Relaxed structures: Li7Pb2

In Li7Pb2, one Pb atom in 8 (next to 13 Li and 1 Pb) was replaced by Cd or Sb. All runs used one cell of 36 atoms, in which the atoms and the lattice relaxed.

Li7Pb2 (Cmmm), relaxed in r2SCAN+rVV10 (our DFT code):
{"group": "Cmmm", "cell": {"a": 9.984, "b": 13.913, "c": 4.739}, "sites": [["Li", "2a", 0, 0, 0], ["Li", "2c", 0, 0.5, 0.5], ["Li", "4g", 0.1522, 0.5, 0], ["Li", "4j", 0, 0.1698, 0.5], ["Li", "8p", 0.1859, 0.1574, 0], ["Li", "8q", 0.1569, 0.3379, 0.5], ["Pb", "4h", 0.17, 0, 0.5], ["Pb", "4i", 0, 0.3172, 0]]}

Li7Pb2 (Cmmm), relaxed in PW91 (SIESTA):
{"group": "Cmmm", "cell": {"a": 10.177, "b": 14.036, "c": 4.768}, "sites": [["Li", "2a", 0, 0, 0], ["Li", "2c", 0, 0.5, 0.5], ["Li", "4g", 0.151, 0.5, 0], ["Li", "4j", 0, 0.1682, 0.5], ["Li", "8p", 0.1838, 0.1577, 0], ["Li", "8q", 0.1582, 0.3366, 0.5], ["Pb", "4h", 0.1732, 0, 0.5], ["Pb", "4i", 0, 0.3177, 0]]}

Cd substituting for Pb (next to 13 Li and 1 Pb) in Li7Pb2 (Cmmm), 1 in 8, relaxed in r2SCAN (our DFT code):
{"group": "Imm2", "cell": {"a": 9.489, "b": 13.952, "c": 10.027}, "sites": [["Cd", "2a", 0, 0, 0.4133], ["Li", "2a", 0, 0, 0.7432], ["Li", "2b", 0, 0.5, 0.2542], ["Li", "4c", 0.2453, 0, 0.9032], ["Li", "4c", 0.2483, 0.5, 0.7505], ["Li", "4c", 0.2496, 0, 0.5938], ["Li", "4d", 0, 0.1572, 0.9055], ["Li", "4d", 0, 0.1606, 0.5913], ["Li", "4d", 0, 0.1718, 0.2493], ["Li", "4d", 0, 0.3278, 0.7492], ["Li", "4d", 0, 0.335, 0.4088], ["Li", "4d", 0, 0.3382, 0.0941], ["Li", "8e", 0.2481, 0.3383, 0.9359], ["Li", "8e", 0.2484, 0.1551, 0.0681], ["Pb", "2a", 0, 0, 0.09], ["Pb", "2b", 0, 0.5, 0.5818], ["Pb", "2b", 0, 0.5, 0.9177], ["Pb", "8e", 0.2493, 0.1809, 0.7482]]}

Cd substituting for Pb (next to 13 Li and 1 Pb) in Li7Pb2 (Cmmm), 1 in 8, relaxed in PBE (our DFT code):
{"group": "Imm2", "cell": {"a": 9.506, "b": 13.988, "c": 10.095}, "sites": [["Cd", "2a", 0, 0, 0.0838], ["Li", "2a", 0, 0, 0.7539], ["Li", "2b", 0, 0.5, 0.2475], ["Li", "4c", 0.2463, 0, 0.5978], ["Li", "4c", 0.2485, 0.5, 0.7489], ["Li", "4c", 0.2489, 0, 0.9056], ["Li", "4d", 0, 0.1593, 0.5933], ["Li", "4d", 0, 0.1615, 0.9098], ["Li", "4d", 0, 0.1711, 0.2503], ["Li", "4d", 0, 0.3286, 0.7511], ["Li", "4d", 0, 0.3343, 0.0904], ["Li", "4d", 0, 0.3366, 0.4071], ["Li", "8e", 0.2478, 0.3387, 0.5648], ["Li", "8e", 0.2484, 0.1551, 0.4316], ["Pb", "2a", 0, 0, 0.4125], ["Pb", "2b", 0, 0.5, 0.5797], ["Pb", "2b", 0, 0.5, 0.9205], ["Pb", "8e", 0.2494, 0.1809, 0.7519]]}

Cd substituting for Pb (next to 13 Li and 1 Pb) in Li7Pb2 (Cmmm), 1 in 8, relaxed in r2SCAN+rVV10 (our DFT code):
{"group": "Imm2", "cell": {"a": 9.455, "b": 13.898, "c": 9.987}, "sites": [["Cd", "2a", 0, 0, 0.4129], ["Li", "2a", 0, 0, 0.7437], ["Li", "2b", 0, 0.5, 0.2539], ["Li", "4c", 0.2455, 0, 0.9032], ["Li", "4c", 0.2483, 0.5, 0.7506], ["Li", "4c", 0.2494, 0, 0.5937], ["Li", "4d", 0, 0.1576, 0.906], ["Li", "4d", 0, 0.1606, 0.5908], ["Li", "4d", 0, 0.1721, 0.2493], ["Li", "4d", 0, 0.3276, 0.7491], ["Li", "4d", 0, 0.3349, 0.4093], ["Li", "4d", 0, 0.3379, 0.0935], ["Li", "8e", 0.248, 0.3385, 0.9358], ["Li", "8e", 0.2484, 0.1551, 0.0681], ["Pb", "2a", 0, 0, 0.0901], ["Pb", "2b", 0, 0.5, 0.5818], ["Pb", "2b", 0, 0.5, 0.9177], ["Pb", "8e", 0.2494, 0.1808, 0.7482]]}

Cd substituting for Pb (next to 13 Li and 1 Pb) in Li7Pb2 (Cmmm), 1 in 8, relaxed in PW91 (SIESTA):
{"group": "Imm2", "cell": {"a": 9.514, "b": 14.021, "c": 10.113}, "sites": [["Cd", "2a", 0, 0, 0.082], ["Li", "2a", 0, 0, 0.7564], ["Li", "2b", 0, 0.5, 0.2502], ["Li", "4c", 0.2464, 0, 0.5973], ["Li", "4c", 0.2472, 0, 0.9079], ["Li", "4c", 0.2495, 0, 0.2468], ["Li", "4d", 0, 0.1589, 0.593], ["Li", "4d", 0, 0.1611, 0.9119], ["Li", "4d", 0, 0.1692, 0.2473], ["Li", "4d", 0, 0.3283, 0.7509], ["Li", "4d", 0, 0.3345, 0.0898], ["Li", "4d", 0, 0.3348, 0.4085], ["Li", "8e", 0.2483, 0.1559, 0.4302], ["Li", "8e", 0.2499, 0.3389, 0.5664], ["Pb", "2a", 0, 0, 0.4119], ["Pb", "2b", 0, 0.5, 0.5797], ["Pb", "2b", 0, 0.5, 0.9192], ["Pb", "8e", 0.2494, 0.18, 0.7519]]}

Sb substituting for Pb (next to 13 Li and 1 Pb) in Li7Pb2 (Cmmm), 1 in 8, relaxed in r2SCAN (our DFT code):
{"group": "Imm2", "cell": {"a": 9.332, "b": 12.009, "c": 11.827}, "sites": [["Li", "2a", 0, 0, 0.7328], ["Li", "2b", 0, 0.5, 0.2577], ["Li", "4c", 0.2453, 0.5, 0.7556], ["Li", "4c", 0.2455, 0.5, 0.1162], ["Li", "4c", 0.2456, 0, 0.8824], ["Li", "4d", 0, 0.1329, 0.2479], ["Li", "4d", 0, 0.1812, 0.8913], ["Li", "4d", 0, 0.1896, 0.6054], ["Li", "4d", 0, 0.3133, 0.3925], ["Li", "4d", 0, 0.3204, 0.1098], ["Li", "4d", 0, 0.3657, 0.7506], ["Li", "8e", 0.2479, 0.1391, 0.0641], ["Li", "8e", 0.2497, 0.1436, 0.4384], ["Pb", "2a", 0, 0, 0.4547], ["Pb", "2b", 0, 0.5, 0.5465], ["Pb", "2b", 0, 0.5, 0.9525], ["Pb", "8e", 0.2498, 0.2962, 0.2491], ["Sb", "2a", 0, 0, 0.0456]]}

Sb substituting for Pb (next to 13 Li and 1 Pb) in Li7Pb2 (Cmmm), 1 in 8, relaxed in PBE (our DFT code):
{"group": "Imm2", "cell": {"a": 9.359, "b": 12.037, "c": 11.883}, "sites": [["Li", "2a", 0, 0, 0.7341], ["Li", "2b", 0, 0.5, 0.2568], ["Li", "4c", 0.2452, 0, 0.8822], ["Li", "4c", 0.2456, 0.5, 0.7557], ["Li", "4c", 0.2458, 0.5, 0.1165], ["Li", "4d", 0, 0.1322, 0.2472], ["Li", "4d", 0, 0.1821, 0.8927], ["Li", "4d", 0, 0.1905, 0.6045], ["Li", "4d", 0, 0.3124, 0.3931], ["Li", "4d", 0, 0.319, 0.1089], ["Li", "4d", 0, 0.366, 0.7508], ["Li", "8e", 0.2472, 0.1396, 0.0633], ["Li", "8e", 0.2498, 0.1446, 0.4394], ["Pb", "2a", 0, 0, 0.4547], ["Pb", "2b", 0, 0.5, 0.5465], ["Pb", "2b", 0, 0.5, 0.9527], ["Pb", "8e", 0.2498, 0.2961, 0.249], ["Sb", "2a", 0, 0, 0.0452]]}

Sb substituting for Pb (next to 13 Li and 1 Pb) in Li7Pb2 (Cmmm), 1 in 8, relaxed in r2SCAN+rVV10 (our DFT code):
{"group": "Imm2", "cell": {"a": 9.304, "b": 11.953, "c": 11.777}, "sites": [["Li", "2a", 0, 0, 0.7338], ["Li", "2b", 0, 0.5, 0.2576], ["Li", "4c", 0.2456, 0.5, 0.755], ["Li", "4c", 0.2457, 0, 0.8824], ["Li", "4c", 0.2458, 0.5, 0.1165], ["Li", "4d", 0, 0.1328, 0.2479], ["Li", "4d", 0, 0.1821, 0.8917], ["Li", "4d", 0, 0.1899, 0.6054], ["Li", "4d", 0, 0.3128, 0.3926], ["Li", "4d", 0, 0.3197, 0.1097], ["Li", "4d", 0, 0.366, 0.7505], ["Li", "8e", 0.248, 0.1395, 0.0635], ["Li", "8e", 0.2497, 0.1435, 0.4388], ["Pb", "2a", 0, 0, 0.4547], ["Pb", "2b", 0, 0.5, 0.5463], ["Pb", "2b", 0, 0.5, 0.9527], ["Pb", "8e", 0.2498, 0.2961, 0.2492], ["Sb", "2a", 0, 0, 0.0454]]}

Sb substituting for Pb (next to 13 Li and 1 Pb) in Li7Pb2 (Cmmm), 1 in 8, relaxed in PW91 (SIESTA):
{"group": "Imm2", "cell": {"a": 9.379, "b": 12.064, "c": 11.905}, "sites": [["Li", "2a", 0, 0, 0.7398], ["Li", "2b", 0, 0.5, 0.255], ["Li", "4c", 0.2468, 0.5, 0.7535], ["Li", "4c", 0.2471, 0, 0.8819], ["Li", "4c", 0.2474, 0.5, 0.1174], ["Li", "4d", 0, 0.1322, 0.2476], ["Li", "4d", 0, 0.184, 0.8937], ["Li", "4d", 0, 0.1891, 0.6047], ["Li", "4d", 0, 0.3122, 0.394], ["Li", "4d", 0, 0.3181, 0.1081], ["Li", "4d", 0, 0.3667, 0.7505], ["Li", "8e", 0.2481, 0.1413, 0.0625], ["Li", "8e", 0.2497, 0.1444, 0.4389], ["Pb", "2a", 0, 0, 0.454], ["Pb", "2b", 0, 0.5, 0.5469], ["Pb", "2b", 0, 0.5, 0.9531], ["Pb", "8e", 0.2498, 0.2962, 0.2494], ["Sb", "2a", 0, 0, 0.0447]]}
